Relaxed structures: CrRh2Sn

In CrRh2Sn, every Cr atom was replaced by Mn or Fe. Each began in the structure of CrRh2Sn, and the atoms and the lattice relaxed within its symmetry.

CrRh2Sn (I4/mmm), spin-polarized, relaxed in rev-vdW-DF2 (VASP):
{"group": "I4/mmm", "cell": {"a": 4.068, "c": 7.261}, "sites": [["Cr", "2a", 0, 0, 0], ["Rh", "4d", 0, 0.5, 0.25], ["Sn", "2b", 0, 0, 0.5]]}

CrRh2Sn (I4/mmm), spin-polarized, relaxed in MS0 (VASP):
{"group": "I4/mmm", "cell": {"a": 4.056, "c": 7.207}, "sites": [["Cr", "2a", 0, 0, 0], ["Rh", "4d", 0, 0.5, 0.25], ["Sn", "2b", 0, 0, 0.5]]}

MnRh2Sn (I4/mmm), spin-polarized, relaxed in PBEsol (our DFT code):
{"group": "I4/mmm", "cell": {"a": 4.149, "c": 6.896}, "sites": [["Mn", "2a", 0, 0, 0], ["Rh", "4d", 0, 0.5, 0.25], ["Sn", "2b", 0, 0, 0.5]]}

MnRh2Sn (I4/mmm), spin-polarized, relaxed in rev-vdW-DF2 (VASP):
{"group": "I4/mmm", "cell": {"a": 4.193, "c": 6.896}, "sites": [["Mn", "2a", 0, 0, 0], ["Rh", "4d", 0, 0.5, 0.25], ["Sn", "2b", 0, 0, 0.5]]}

MnRh2Sn (I4/mmm), spin-polarized, relaxed in MS0 (VASP):
{"group": "I4/mmm", "cell": {"a": 4.229, "c": 6.727}, "sites": [["Mn", "2a", 0, 0, 0], ["Rh", "4d", 0, 0.5, 0.25], ["Sn", "2b", 0, 0, 0.5]]}

MnRh2Sn (I4/mmm), spin-polarized, relaxed in HSE06 (our DFT code):
{"group": "I4/mmm", "cell": {"a": 4.293, "c": 6.646}, "sites": [["Mn", "2a", 0, 0, 0], ["Rh", "4d", 0, 0.5, 0.25], ["Sn", "2b", 0, 0, 0.5]]}

FeRh2Sn (I4/mmm), spin-polarized, not the ground state, relaxed in rev-vdW-DF2 (VASP):
{"group": "I4/mmm", "cell": {"a": 4.136, "c": 6.973}, "sites": [["Fe", "2a", 0, 0, 0], ["Rh", "4d", 0, 0.5, 0.25], ["Sn", "2b", 0, 0, 0.5]]}

FeRh2Sn (I4/mmm), spin-polarized, not the ground state, relaxed in HSE06 (our DFT code):
{"group": "I4/mmm", "cell": {"a": 4.267, "c": 6.605}, "sites": [["Fe", "2a", 0, 0, 0], ["Rh", "4d", 0, 0.5, 0.25], ["Sn", "2b", 0, 0, 0.5]]}
